Relaxed structures: HgS

In HgS, every Hg atom was replaced by Mg or Cd. Each began in the structure of HgS, and the atoms and the lattice relaxed within its symmetry.

MgS (P3m1), relaxed in r2SCAN:
{"group": "P3m1", "cell": {"a": 4.015, "c": 26.008}, "sites": [["Mg", "1a", 0, 0, 0.2499], ["Mg", "1a", 0, 0, 0.4992], ["Mg", "1a", 0, 0, 0.9999], ["Mg", "1b", "1/3", "2/3", 0.1253], ["Mg", "1b", "1/3", "2/3", 0.3746], ["Mg", "1b", "1/3", "2/3", 0.75], ["Mg", "1c", "2/3", "1/3", 0.6246], ["Mg", "1c", "2/3", "1/3", 0.8745], ["S", "1a", 0, 0, 0.0944], ["S", "1a", 0, 0, 0.3442], ["S", "1a", 0, 0, 0.5937], ["S", "1b", "1/3", "2/3", 0.2195], ["S", "1b", "1/3", "2/3", 0.4688], ["S", "1b", "1/3", "2/3", 0.8442], ["S", "1c", "2/3", "1/3", 0.7191], ["S", "1c", "2/3", "1/3", 0.969]]}

CdS (P3m1), held on the lattice of HgS, relaxed in r2SCAN:
{"group": "P3m1", "cell": {"a": 4.193, "c": 27.378}, "sites": [["Cd", "1a", 0, 0, 0], ["Cd", "1a", 0, 0, 0.25], ["Cd", "1a", 0, 0, 0.4999], ["Cd", "1b", "1/3", "2/3", 0.1251], ["Cd", "1b", "1/3", "2/3", 0.375], ["Cd", "1b", "1/3", "2/3", 0.7501], ["Cd", "1c", "2/3", "1/3", 0.6249], ["Cd", "1c", "2/3", "1/3", 0.8749], ["S", "1a", 0, 0, 0.0939], ["S", "1a", 0, 0, 0.3439], ["S", "1a", 0, 0, 0.5938], ["S", "1b", "1/3", "2/3", 0.219], ["S", "1b", "1/3", "2/3", 0.4688], ["S", "1b", "1/3", "2/3", 0.8439], ["S", "1c", "2/3", "1/3", 0.7188], ["S", "1c", "2/3", "1/3", 0.9688]]}

CdS (P3m1), held on the lattice of HgS, relaxed in PBEsol:
{"group": "P3m1", "cell": {"a": 4.156, "c": 27.131}, "sites": [["Cd", "1a", 0, 0, 0.25], ["Cd", "1a", 0, 0, 0.4999], ["Cd", "1a", 0, 0, 0], ["Cd", "1b", "1/3", "2/3", 0.1251], ["Cd", "1b", "1/3", "2/3", 0.375], ["Cd", "1b", "1/3", "2/3", 0.75], ["Cd", "1c", "2/3", "1/3", 0.6249], ["Cd", "1c", "2/3", "1/3", 0.8749], ["S", "1a", 0, 0, 0.0939], ["S", "1a", 0, 0, 0.3439], ["S", "1a", 0, 0, 0.5938], ["S", "1b", "1/3", "2/3", 0.219], ["S", "1b", "1/3", "2/3", 0.4689], ["S", "1b", "1/3", "2/3", 0.8439], ["S", "1c", "2/3", "1/3", 0.7188], ["S", "1c", "2/3", "1/3", 0.9688]]}
